Cubic Co20Ga3C6 from first principles

The starting structure is that of Ni20Ga3B6 (Fm-3m), with Ni replaced by Co, and B replaced by C.

Method
VASP relaxed the atoms and the lattice in PBE, with PBE PAW potentials (C, Co, Ga_d), a 520 eV cutoff, Gaussian smearing of 0.1 eV and 5×5×5 k-points along the computed cell's own vectors. The spins are collinear and spin–orbit coupling is left out, so no moment has an orbital part. An atom's moment is the part within a sphere round it, so the atoms' moments needn't add up to the cell's. In a test, such moments on V to Ni lay typically 0.2 to 0.4 μB from measured ordered moments. In a test, a search of spin orders like the one below ended with antiparallel spins for three in four known antiferromagnets, and with parallel ones for seven in eight ferromagnets.

Computing times, on virtual CPUs of a shared Intel Xeon server
Method | k-points | Work | Runs | Total CPU time
PBE (VASP) | 5×5×5 | 1 cell of 29 atoms, relaxed | 4 | 7.5 h
A total includes any relaxation, mostly from another method's geometry, and further runs for band edges, spin states, other properties or references, whose cells and meshes can differ.

The PBE formation energy is against the pure elements, each relaxed by the same method, and has no fitted corrections. In a test on known compounds, such values lay typically 0.05 eV per atom from measured enthalpies, and over 0.18 in one case of ten.

Structure
The crystal is cubic (Fm-3m). Its 29-atom cell in JSON:
{"lattice_angstrom": [[0.0, 5.18, 5.18], [5.18, 0.0, 5.18], [5.18, 5.18, 0.0]], "species": ["C", "C", "C", "C", "C", "C", "Co", "Co", "Co", "Co", "Co", "Co", "Co", "Co", "Co", "Co", "Co", "Co", "Co", "Co", "Co", "Co", "Co", "Co", "Co", "Co", "Ga", "Ga", "Ga"], "fractional": [[0.7202, 0.7202, 0.2798], [0.2798, 0.2798, 0.7202], [0.2798, 0.7202, 0.7202], [0.7202, 0.2798, 0.7202], [0.7202, 0.2798, 0.2798], [0.2798, 0.7202, 0.2798], [0.3377, 0.0, 0.0], [0.0, 0.3377, 0.6623], [0.6623, 0.0, 0.0], [0.0, 0.6623, 0.3377], [0.0, 0.3377, 0.0], [0.0, 0.0, 0.3377], [0.3377, 0.0, 0.6623], [0.3377, 0.6623, 0.0], [0.6623, 0.0, 0.3377], [0.0, 0.0, 0.6623], [0.0, 0.6623, 0.0], [0.6623, 0.3377, 0.0], [0.3845, 0.3845, 0.3845], [0.3845, 0.3845, 0.8465], [0.8465, 0.3845, 0.3845], [0.3845, 0.8465, 0.3845], [0.6155, 0.6155, 0.6155], [0.6155, 0.6155, 0.1535], [0.6155, 0.1535, 0.6155], [0.1535, 0.6155, 0.6155], [0.0, 0.0, 0.0], [0.25, 0.25, 0.25], [0.75, 0.75, 0.75]]}

Spin moments in μB, in the same order of atoms:
PBE: −0.02 −0.02 −0.02 −0.02 −0.02 −0.02 1.16 1.16 1.16 1.16 1.16 1.16 1.16 1.16 1.16 1.16 1.16 1.16 0.27 0.27 0.27 0.27 0.27 0.27 0.27 0.27 −0.09 −0.04 −0.04

Results
Property | Method and value
Net spin moment of the 29-atom cell | PBE gives 15.53 μB
Formation energy | PBE gives 0.038 eV/atom
Volume | PBE gives 9.59 Å³ per atom

In PBE the state given has parallel spins, and no gap or one of under 0.1 eV. Its spins started with sizes of 2.5 μB on Co. The crystal was first relaxed from a start with parallel spins, and two other patterns of signs were then tried at that geometry. The first state is the one given. The nearest other had antiparallel spins that cancel, and lay 61 meV per atom of Co above it. An order that wasn't tried may lie lower. The relaxation kept the symmetry of the atoms and their starting spins. Any distortions of under 0.02 Å were then averaged out.

As the formation energy is positive, the crystal is unstable against its elements in this method.